Relaxed structures from a DFT study of interstitial Cl in BN (F-43m)

They can include metastable forms and reference structures, such as a clean host or a free molecule. Learned potentials proposed many of the starting structures, and made any amorphous part.

A periodic cell (B64ClN64, net moment 1 μB), relaxed in DD-RSH-CAM:
129
Lattice="-7.2194 0 7.2194 0 7.2194 7.2194 -7.2194 7.2194 0" pbc="T T T"
Cl -7.218 7.236 0.811
N -2.711 2.711 2.694
N -4.524 4.525 2.693
N -6.317 6.318 2.763
N -8.136 8.137 2.762
B -1.815 1.815 3.627
B -3.618 3.618 3.594
B -9.045 5.409 3.638
B -5.42 5.42 3.627
B -7.227 7.228 3.642
B -5.406 9.049 3.642
N -4.519 2.716 4.492
N -6.324 4.514 4.512
N -2.718 4.517 4.492
N -8.136 6.318 4.524
N -4.514 6.324 4.513
N -9.94 8.131 4.512
N -6.317 8.137 4.525
N -8.13 9.94 4.513
B -3.616 1.815 5.403
B -9.029 3.617 5.412
B -5.42 3.619 5.403
B -1.817 3.615 5.402
B -10.838 5.426 5.412
B -7.227 5.418 5.417
B -3.62 5.418 5.402
B -9.037 7.228 5.417
B -5.417 7.227 5.418
B -7.227 9.037 5.418
N -6.324 2.719 6.298
N -8.129 4.516 6.314
N -4.519 4.518 6.303
N -9.939 6.326 6.314
N -6.324 6.324 6.312
N -2.718 6.321 6.295
N -11.735 8.131 6.298
N -8.131 8.131 6.312
N -4.515 8.129 6.314
N -9.936 9.935 6.303
N -6.325 9.94 6.314
N -8.133 11.736 6.296
B -5.365 1.87 7.215
B -7.217 3.613 7.209
B -3.618 3.617 7.215
B -9.034 5.421 7.213
B -5.419 5.419 7.209
B -1.874 5.361 7.21
B -10.841 7.237 7.209
B -7.227 7.228 7.212
B -3.612 7.217 7.208
B -9.036 9.036 7.21
B -5.42 9.034 7.213
B -7.237 10.842 7.208
N -8.101 2.7 8.112
N -9.937 4.518 8.109
N -6.318 4.519 8.111
N -8.131 6.324 8.108
N -4.517 6.319 8.111
N -11.754 6.353 8.112
N -9.937 8.136 8.112
N -6.324 8.131 8.109
N -2.7 8.104 8.111
N -8.136 9.938 8.111
N -4.518 9.938 8.109
N -11.697 9.978 8.114
N -9.976 11.698 8.113
N -6.351 11.754 8.111
N -13.265 8.409 8.331
N -8.397 13.278 8.298
B -9.03 3.608 9.01
B -5.406 3.637 9.028
B -10.846 5.425 9.011
B -7.227 5.418 9.008
B -3.634 5.408 9.026
B -9.037 7.228 9.008
B -5.418 7.227 9.007
B -10.818 9.049 9.028
B -7.228 9.037 9.008
B -3.608 9.031 9.01
B -9.047 10.82 9.027
B -5.424 10.846 9.01
B -12.539 7.287 9.106
B -14.387 9.135 9.106
B -7.284 12.545 9.096
B -9.129 14.39 9.095
N -8.131 4.513 9.904
N -9.941 6.323 9.904
N -6.321 6.321 9.902
N -8.134 8.133 9.902
N -4.512 8.132 9.903
N -9.934 9.936 9.926
N -6.323 9.943 9.903
N -11.738 11.741 9.925
N -11.68 8.146 9.982
N -13.528 9.994 9.982
N -8.144 11.688 9.974
N -9.986 13.529 9.974
B -7.225 3.628 10.834
B -9.042 5.412 10.793
B -5.419 5.421 10.81
B -10.826 7.23 10.834
B -7.228 7.227 10.783
B -3.624 7.226 10.83
B -9.034 9.036 10.81
B -5.412 9.042 10.79
B -10.836 10.839 10.835
B -7.229 10.83 10.83
N -8.144 6.311 11.669
N -9.956 8.128 11.694
N -6.313 8.142 11.662
N -11.731 9.943 11.745
N -8.128 9.959 11.693
N -13.546 11.718 11.694
N -9.941 11.734 11.743
N -11.715 13.547 11.692
B -7.229 5.373 12.547
B -9.082 7.226 12.546
B -5.377 7.225 12.549
B -7.229 9.078 12.548
B -10.835 9.03 12.632
B -12.644 10.839 12.632
N -8.217 8.202 13.295
N -13.472 13.457 13.296
N -9.929 9.931 13.533
N -11.743 11.745 13.533
B -7.157 7.298 13.676
B -9.012 9.011 14.412
B -10.836 10.838 14.43
B -12.663 12.661 14.412

A periodic cell (B64ClN64, charge -1), relaxed in DD-RSH-CAM:
129
Lattice="-7.2194 0 7.2194 0 7.2194 7.2194 -7.2194 7.2194 0" pbc="T T T"
B -3.573 1.792 1.792
B -5.359 3.596 1.798
B -7.197 5.391 1.806
B -8.999 7.205 1.797
B -5.411 7.196 1.787
N -2.674 2.695 2.696
N -4.468 4.504 2.693
N -6.298 6.296 2.697
N -8.1 8.106 2.695
B -5.346 1.794 3.605
B -3.57 3.601 3.601
B -9.007 5.388 3.622
B -5.365 5.415 3.609
B -10.792 7.2 3.603
B -7.206 7.192 3.608
B -3.647 7.171 3.595
B -8.998 9.008 3.601
B -5.433 9.007 3.599
B -7.097 3.715 3.694
N -4.457 2.702 4.512
N -2.671 4.505 4.502
N -6.203 4.568 4.525
N -8.098 6.295 4.513
N -4.5 6.291 4.501
N -9.894 8.106 4.504
N -6.311 8.1 4.505
N -8.099 9.914 4.503
B -5.343 3.618 5.429
B -3.574 5.409 5.407
B -12.579 7.206 5.407
B -8.998 7.189 5.41
B -5.403 7.199 5.416
B -10.789 9.009 5.412
B -7.205 9.005 5.412
B -8.995 10.818 5.409
B -5.424 10.822 5.415
B -7.099 1.884 5.525
B -7.186 5.403 5.462
B -3.693 8.976 5.467
N -4.454 4.512 6.321
N -9.896 6.29 6.3
N -6.266 6.32 6.315
N -2.672 6.313 6.306
N -11.687 8.103 6.313
N -8.096 8.1 6.311
N -4.537 8.094 6.337
N -9.89 9.913 6.314
N -6.31 9.913 6.319
N -8.099 11.722 6.313
N -6.203 2.715 6.377
N -7.995 4.588 6.396
B -9.007 1.81 7.199
B -10.796 3.593 7.202
B -7.187 3.652 7.213
B -8.947 5.368 7.179
B -5.375 5.408 7.219
B -10.798 7.19 7.201
B -7.182 7.187 7.201
B -3.582 7.21 7.215
B -12.585 9.018 7.226
B -9.001 8.996 7.218
B -5.386 9.006 7.213
B -10.794 10.815 7.22
B -7.201 10.813 7.226
B -8.998 12.624 7.216
N -8.098 2.704 8.103
N -9.895 4.491 8.099
N -6.265 4.505 8.13
N -11.713 6.296 8.105
N -8.097 6.273 8.083
N -4.463 6.303 8.113
N -13.518 8.107 8.104
N -9.913 8.096 8.104
N -6.242 8.097 8.075
N -2.676 8.109 8.11
N -11.719 9.91 8.099
N -8.099 9.889 8.131
N -4.478 9.913 8.108
N -9.892 11.716 8.123
N -6.294 11.713 8.118
N -8.096 13.522 8.112
B -9.007 7.135 8.947
B -7.122 8.959 8.929
B -7.207 1.797 9.003
B -8.998 3.598 9.001
B -10.798 5.39 9.001
B -7.182 5.389 8.998
B -5.355 7.197 9.009
B -10.867 9.004 8.983
B -12.622 10.824 9.009
B -10.801 12.624 9.021
B -9.02 10.792 9.05
N -7.954 7.852 9.663
N -10.122 9.971 9.842
N -8.097 4.502 9.909
N -9.912 6.295 9.906
N -6.242 6.264 9.907
N -11.75 8.093 9.902
N -4.462 8.103 9.913
N -13.53 9.915 9.908
N -6.218 9.923 9.911
N -11.755 11.748 9.903
N -9.895 13.52 9.918
N -8.093 11.704 9.953
B -9.001 5.407 10.807
B -7.122 7.116 10.77
Cl -8.138 9.025 10.835
B -14.424 10.821 10.816
B -10.913 10.876 10.786
B -12.605 12.62 10.819
B -9.721 9.286 11.097
N -8.099 6.321 11.697
N -6.217 8.101 11.734
N -11.795 9.919 11.728
N -13.529 11.729 11.723
N -9.962 11.727 11.677
N -11.697 13.517 11.722
N -10.122 8.032 11.78
N -7.83 10.212 12.019
B -9.307 10.452 12.264
B -9.019 7.239 12.603
B -14.421 12.633 12.625
B -10.796 12.609 12.624
N -8.094 8.145 13.512
N -9.964 9.867 13.537
N -11.717 11.714 13.524
N -13.514 13.528 13.522
B -12.612 12.617 14.428
B -14.418 14.434 14.421

A periodic cell (B64ClN64, net moment 1 μB), relaxed in HSE06:
129
Lattice="-7.2194 0 7.2194 0 7.2194 7.2194 -7.2194 7.2194 0" pbc="T T T"
B -0.016 1.798 1.809
B -5.401 3.601 1.815
B -1.816 3.605 1.81
B -3.623 5.405 1.81
B -5.452 7.201 1.804
N -2.712 2.701 2.714
N -4.512 4.51 2.711
N -6.339 6.301 2.712
N -8.133 8.113 2.713
B -5.384 1.798 3.619
B -3.61 3.608 3.618
B -0.017 3.606 3.618
B -5.412 5.416 3.621
B -1.818 5.411 3.609
B -7.236 7.207 3.619
B -3.696 7.161 3.616
B -9.033 9.016 3.618
B -5.459 9.015 3.618
B -7.139 3.705 3.679
N -4.499 2.707 4.527
N -2.71 4.509 4.519
N -6.262 4.564 4.539
N -8.132 6.308 4.525
N -4.548 6.287 4.518
N -9.932 8.113 4.521
N -6.34 8.111 4.523
N -8.135 9.92 4.521
B -5.383 3.618 5.44
B -7.217 5.427 5.441
B -3.612 5.41 5.422
B -0.015 5.416 5.421
B -12.62 7.211 5.424
B -9.036 7.208 5.427
B -5.433 7.209 5.426
B -1.83 7.23 5.403
B -10.829 9.015 5.43
B -7.236 9.017 5.428
B -9.032 10.824 5.426
B -5.452 10.83 5.433
B -7.138 1.858 5.527
B -9.026 3.662 5.483
B -3.692 9.014 5.469
N -4.497 4.512 6.333
N -9.942 6.308 6.325
N -6.317 6.311 6.327
N -2.708 6.314 6.32
N -11.731 8.111 6.33
N -8.133 8.109 6.327
N -4.55 8.116 6.348
N -9.929 9.918 6.329
N -6.339 9.921 6.333
N -8.133 11.726 6.327
N -6.261 2.719 6.384
N -8.131 4.551 6.37
B -7.217 3.62 7.248
B -9.032 5.407 7.228
B -5.408 5.408 7.229
B -10.843 7.207 7.226
B -7.22 7.197 7.211
B -3.613 7.215 7.226
B -0.015 7.214 7.219
B -12.632 9.018 7.238
B -9.037 9.007 7.234
B -5.414 9.015 7.222
B -1.816 9.026 7.224
B -10.831 10.82 7.231
B -7.235 10.819 7.238
B -3.621 10.822 7.228
B -9.033 12.627 7.229
B -5.432 12.625 7.227
N -8.131 2.705 8.127
N -9.941 4.505 8.128
N -6.317 4.507 8.13
N -11.752 6.306 8.126
N -8.132 6.266 8.085
N -4.5 6.304 8.123
N -13.557 8.112 8.122
N -9.947 8.109 8.127
N -6.269 8.097 8.078
N -2.71 8.115 8.125
N -11.768 9.918 8.105
N -8.132 9.893 8.145
N -4.512 9.922 8.124
N -9.928 11.72 8.134
N -6.329 11.718 8.134
N -8.133 13.526 8.127
B -7.15 8.957 8.937
B -5.433 3.606 9.03
B -7.22 5.39 9.018
B -9.034 7.148 8.969
B -5.388 7.199 9.021
B -10.917 9.014 8.982
B -3.609 9.018 9.027
B -10.832 12.625 9.035
B -7.234 12.616 9.036
B -9.031 14.429 9.031
B -9.052 10.8 9.052
N -7.949 7.848 9.668
N -10.164 9.991 9.845
N -8.132 4.506 9.928
N -9.946 6.307 9.929
N -6.269 6.257 9.918
N -11.791 8.1 9.92
N -4.499 8.108 9.928
N -13.559 9.923 9.93
N -6.268 9.924 9.93
N -11.769 11.749 9.935
N -9.929 13.524 9.934
N -8.131 11.708 9.961
B -7.15 7.115 10.779
B -10.913 10.867 10.835
B -12.633 12.619 10.836
B -9.036 12.622 10.847
B -10.828 14.426 10.839
Cl -8.213 9.027 10.854
B -9.78 9.085 10.904
N -8.131 6.323 11.712
N -6.266 8.108 11.745
N -13.558 11.732 11.74
N -9.944 11.725 11.74
N -11.732 13.523 11.741
N -10.161 8.026 11.81
N -11.796 9.93 11.75
N -7.91 10.2 12.02
B -10.841 12.626 12.644
N -8.13 8.142 13.528
N -9.942 9.92 13.544
N -11.75 11.724 13.544
N -13.549 13.533 13.539

A periodic cell (B64ClN64, net moment 1 μB), relaxed in DD-RSH-CAM:
129
Lattice="-7.2194 0 7.2194 0 7.2194 7.2194 -7.2194 7.2194 0" pbc="T T T"
B -5.401 3.617 1.799
B -5.452 7.218 1.788
N -2.712 2.717 2.698
N -4.512 4.526 2.695
N -6.339 6.317 2.696
N -8.133 8.129 2.698
B -5.384 1.814 3.603
B -1.814 1.812 3.602
B -3.61 3.624 3.601
B -5.412 5.432 3.605
B -7.236 7.222 3.603
B -3.697 7.177 3.601
B -5.459 9.031 3.602
B -7.138 3.721 3.665
N -4.498 2.723 4.511
N -2.71 4.525 4.502
N -6.261 4.579 4.523
N -8.131 6.323 4.509
N -4.549 6.302 4.502
N -9.931 8.129 4.505
N -6.34 8.126 4.507
N -8.135 9.936 4.505
B -5.402 0.009 5.407
B -3.609 1.813 5.413
B -5.383 3.634 5.425
B -1.812 3.621 5.41
B -7.217 5.443 5.425
B -3.611 5.426 5.406
B -9.035 7.223 5.41
B -5.434 7.225 5.411
B -7.237 9.032 5.412
B -5.452 10.845 5.417
B -7.138 1.875 5.512
B -9.025 3.677 5.467
B -3.692 9.029 5.452
N -4.497 4.529 6.316
N -9.941 6.324 6.308
N -6.317 6.326 6.311
N -2.708 6.331 6.304
N -11.731 8.127 6.314
N -8.133 8.124 6.311
N -4.55 8.132 6.332
N -9.93 9.934 6.313
N -6.339 9.937 6.317
N -8.133 11.742 6.311
N -6.261 2.734 6.368
N -8.131 4.566 6.354
B -5.412 1.816 7.222
B -7.218 3.636 7.233
B -3.612 3.616 7.215
B -9.032 5.422 7.213
B -5.409 5.423 7.214
B -1.813 5.423 7.213
B -10.843 7.224 7.21
B -7.219 7.212 7.195
B -3.613 7.23 7.211
B -9.037 9.023 7.218
B -5.414 9.029 7.206
B -7.234 10.834 7.222
B -5.431 12.64 7.212
N -8.132 2.721 8.112
N -9.941 4.521 8.112
N -6.318 4.523 8.115
N -11.752 6.322 8.11
N -8.132 6.282 8.069
N -4.5 6.32 8.108
N -13.558 8.128 8.105
N -9.947 8.124 8.11
N -6.27 8.114 8.062
N -2.71 8.131 8.109
N -11.768 9.933 8.09
N -8.132 9.908 8.128
N -4.512 9.937 8.107
N -9.928 11.735 8.119
N -6.329 11.734 8.118
N -8.133 13.542 8.111
B -7.151 8.972 8.921
B -7.236 1.813 9.012
B -9.036 3.621 9.014
B -5.434 3.621 9.014
B -10.843 5.421 9.013
B -7.221 5.405 9.002
B -3.613 5.421 9.02
B -9.033 7.164 8.953
B -5.387 7.215 9.004
B -1.812 7.225 9.015
B -10.917 9.031 8.967
B -3.609 9.034 9.011
B -9.051 10.816 9.036
B -7.234 12.632 9.02
N -7.95 7.866 9.654
N -10.164 10.005 9.831
N -8.133 4.522 9.913
N -9.946 6.323 9.913
N -6.27 6.273 9.902
N -11.791 8.116 9.903
N -4.498 8.124 9.911
N -13.56 9.938 9.914
N -6.266 9.94 9.913
N -8.131 11.724 9.946
N -11.77 11.764 9.92
N -9.929 13.54 9.919
B -7.237 3.622 10.822
B -9.038 5.428 10.812
B -5.414 5.417 10.819
B -7.15 7.13 10.762
B -3.609 7.222 10.823
Cl -8.212 9.043 10.838
B -10.913 10.883 10.818
B -9.036 12.637 10.831
B -9.778 9.102 10.89
N -8.131 6.339 11.695
N -6.266 8.125 11.729
N -11.797 9.946 11.734
N -13.558 11.748 11.724
N -9.943 11.741 11.724
N -11.731 13.539 11.725
N -10.163 8.043 11.792
N -7.91 10.214 12.002
B -7.234 5.432 12.625
B -9.049 7.246 12.606
B -10.84 12.642 12.628
N -8.131 8.159 13.513
N -9.943 9.936 13.528
N -11.75 11.74 13.528
N -13.548 13.548 13.523
B -7.234 7.23 14.422
B -9.036 9.042 14.428
B -10.84 10.838 14.432

A periodic cell (B64ClN64, charge +2, net moment 1 μB), relaxed in r2SCAN with forces of up to 0.11 eV/Å left:
129
Lattice="-7.2194 0 7.2194 0 7.2194 7.2194 -7.2194 7.2194 0" pbc="T T T"
B -5.414 5.421 0.01
B -7.214 7.221 0.011
B -5.427 3.617 1.829
B -7.203 5.433 1.781
B -3.623 5.429 1.842
B -9.018 7.206 1.831
B -5.414 7.22 1.811
B -3.625 1.794 1.863
B -1.804 3.61 1.87
B -7.202 9.008 1.851
N -2.714 2.703 2.738
N -4.516 4.517 2.723
N -6.314 6.321 2.706
N -8.12 8.116 2.727
B -5.414 1.81 3.632
B -3.614 3.614 3.635
B -5.408 5.427 3.611
B -1.808 5.42 3.635
B -10.827 7.222 3.633
B -7.208 7.227 3.613
B -3.62 7.214 3.611
B -9.022 9.022 3.636
B -5.421 9.014 3.613
B -7.216 10.828 3.636
N -4.518 2.711 4.529
N -6.321 4.515 4.508
N -2.71 4.515 4.527
N -8.121 6.316 4.508
N -4.515 6.321 4.519
N -9.925 8.118 4.53
N -6.315 8.12 4.519
N -8.121 9.926 4.527
B -7.223 1.809 5.425
B -5.411 3.619 5.424
B -10.827 5.412 5.43
B -3.611 5.417 5.423
B -7.153 5.486 5.395
B -12.634 7.221 5.434
B -9.018 7.225 5.425
B -5.415 7.221 5.422
B -1.813 7.217 5.423
B -10.829 9.027 5.431
B -7.219 9.025 5.424
B -3.678 8.96 5.393
B -9.025 10.831 5.428
B -5.419 10.823 5.424
B -7.22 12.635 5.431
N -6.332 2.733 6.331
Cl -8.972 3.566 6.277
N -4.516 4.519 6.325
N -9.904 6.304 6.33
N -6.29 6.346 6.331
N -2.713 6.322 6.325
N -11.734 8.122 6.326
N -8.118 8.12 6.325
N -4.539 8.096 6.331
N -9.928 9.927 6.325
N -6.314 9.924 6.325
N -8.121 11.734 6.325
N -7.874 4.777 6.54
B -3.613 3.61 7.22
B -5.391 5.427 7.241
B -1.804 5.419 7.22
B -10.835 7.221 7.23
B -7.21 7.244 7.241
B -3.621 7.197 7.241
B -12.634 9.02 7.231
B -9.027 9.024 7.221
B -5.437 9.016 7.241
B -7.217 10.833 7.221
B -7.086 3.633 7.347
B -9.001 5.542 7.336
B -1.827 8.894 7.344
B -3.735 10.807 7.334
N -11.729 6.316 8.128
N -4.513 6.319 8.138
N -13.538 8.124 8.13
N -9.931 8.117 8.119
N -6.317 8.123 8.137
N -11.739 9.925 8.12
N -8.12 9.926 8.117
N -9.93 11.736 8.117
N -6.31 11.737 8.119
N -8.119 13.545 8.12
N -8.113 2.699 8.195
N -9.929 4.516 8.174
N -6.263 4.529 8.193
N -8.109 6.371 8.191
N -2.724 8.069 8.192
N -4.565 9.915 8.191
B -3.61 5.417 9.021
B -9.03 7.233 9.048
B -10.846 9.01 9.001
B -7.218 9.025 9.02
B -9.025 10.831 8.989
B -7.207 5.431 9.083
B -5.415 7.221 9.05
B -12.619 10.825 9.051
N -9.93 6.322 9.943
N -11.735 8.119 9.926
N -8.123 8.105 9.912
N -13.53 9.925 9.946
N -9.945 9.912 9.88
N -6.3 9.929 9.913
N -11.747 11.733 9.915
N -8.106 11.751 9.881
N -9.927 13.553 9.916
N -8.117 4.52 9.958
N -6.31 6.326 9.961
N -4.52 8.116 9.961
B -9.043 8.964 10.735
B -10.891 10.81 10.74
B -7.159 10.851 10.735
B -9.003 12.696 10.741
B -7.223 7.22 10.851
B -12.635 12.633 10.852
N -8.07 9.873 11.518
N -9.983 11.784 11.541
N -8.124 6.324 11.749
N -9.929 8.126 11.726
N -11.73 9.926 11.726
N -13.532 11.731 11.749
N -6.325 8.131 11.752
N -11.724 13.53 11.754
B -9.026 10.831 11.887
N -8.146 8.138 13.55
N -11.717 11.71 13.549
N -13.535 13.54 13.546
N -10.19 9.68 13.758

A periodic cell (B64ClN64, net moment 1 μB), relaxed in r2SCAN with forces of up to 0.15 eV/Å left:
129
Lattice="-7.2194 0 7.2194 0 7.2194 7.2194 -7.2194 7.2194 0" pbc="T T T"
B -3.619 1.78 1.837
B -1.798 3.601 1.837
B -3.604 5.409 1.821
B -7.21 9.015 1.821
N -2.708 2.691 2.72
N -4.51 4.505 2.707
N -6.306 6.312 2.686
N -8.113 8.109 2.708
B -5.409 1.799 3.609
B -3.608 3.602 3.613
B -5.404 5.411 3.596
B -7.207 7.215 3.597
B -9.016 9.011 3.613
N -4.51 2.7 4.51
N -6.306 4.509 4.49
N -2.701 4.506 4.507
N -8.11 6.312 4.49
N -4.505 6.311 4.497
N -9.918 8.108 4.509
N -6.308 8.114 4.497
N -8.112 9.917 4.507
B -5.412 3.612 5.403
B -3.606 5.41 5.404
B -7.149 5.469 5.402
B -9.006 7.206 5.403
B -5.407 7.211 5.409
B -10.823 9.014 5.408
B -7.208 9.013 5.404
B -3.661 8.957 5.408
B -9.017 10.821 5.407
Cl -9.026 3.593 6.22
N -6.325 2.725 6.306
N -4.508 4.51 6.306
N -9.893 6.294 6.305
N -2.706 6.311 6.307
N -6.267 6.352 6.309
N -11.726 8.111 6.304
N -8.107 8.11 6.306
N -4.549 8.069 6.31
N -9.92 9.917 6.304
N -6.306 9.912 6.308
N -8.113 11.724 6.304
N -7.839 4.778 6.495
B -5.416 1.799 7.205
B -3.607 3.602 7.203
B -5.39 5.422 7.222
B -1.797 5.412 7.203
B -10.819 7.202 7.205
B -7.196 7.228 7.222
B -3.619 7.192 7.224
B -9.015 9.011 7.203
B -5.426 8.999 7.224
B -7.207 10.82 7.203
B -7.114 3.658 7.29
B -8.96 5.503 7.29
B -1.857 8.913 7.301
B -3.705 10.761 7.301
N -11.719 6.305 8.107
N -4.506 6.308 8.121
N -13.533 8.118 8.108
N -9.92 8.106 8.098
N -6.31 8.112 8.122
N -11.732 9.917 8.098
N -8.109 9.915 8.098
N -9.922 11.728 8.097
N -6.302 11.725 8.099
N -8.112 13.536 8.099
N -8.108 2.692 8.176
N -9.926 4.511 8.176
N -6.258 4.52 8.17
N -8.099 6.36 8.17
N -2.716 8.055 8.178
N -4.563 9.902 8.178
B -3.606 5.409 9.006
B -12.626 7.212 9.007
B -9.015 7.219 9.026
B -5.408 7.21 9.031
B -10.831 9.006 8.985
B -7.209 9.012 9.006
B -12.619 10.822 9.025
B -9.015 10.822 8.979
B -5.417 10.819 9.029
B -7.201 12.636 8.988
B -9.018 14.42 9.029
B -7.198 5.42 9.053
N -8.107 4.511 9.939
N -9.919 6.314 9.926
N -6.303 6.315 9.939
N -11.725 8.112 9.906
N -8.115 8.089 9.889
N -4.513 8.105 9.941
N -13.524 9.918 9.926
N -9.931 9.906 9.857
N -6.287 9.92 9.89
N -11.748 11.722 9.888
N -8.1 11.738 9.864
N -9.918 13.55 9.89
B -9.015 8.97 10.745
B -10.867 10.822 10.746
B -7.162 10.824 10.743
B -9.014 12.676 10.743
B -9.017 5.412 10.831
B -10.824 7.21 10.816
B -7.214 7.212 10.827
B -12.628 9.014 10.816
B -14.426 10.821 10.831
B -12.625 12.623 10.827
B -10.819 14.428 10.828
N -8.024 9.844 11.492
N -9.993 11.813 11.493
N -8.115 6.313 11.729
N -9.92 8.11 11.712
N -6.314 8.117 11.729
N -11.727 9.917 11.712
N -13.524 11.722 11.729
N -11.72 13.523 11.729
B -9.086 10.751 11.873
B -9.027 7.216 12.623
B -7.231 9.037 12.608
B -12.621 10.811 12.623
B -14.429 12.627 12.628
B -10.801 12.607 12.608
B -12.626 14.43 12.626
N -8.142 8.13 13.526
N -11.707 11.696 13.526
N -13.526 13.53 13.524
N -10.207 9.632 13.747
B -7.214 7.221 14.424
B -12.617 12.623 14.425
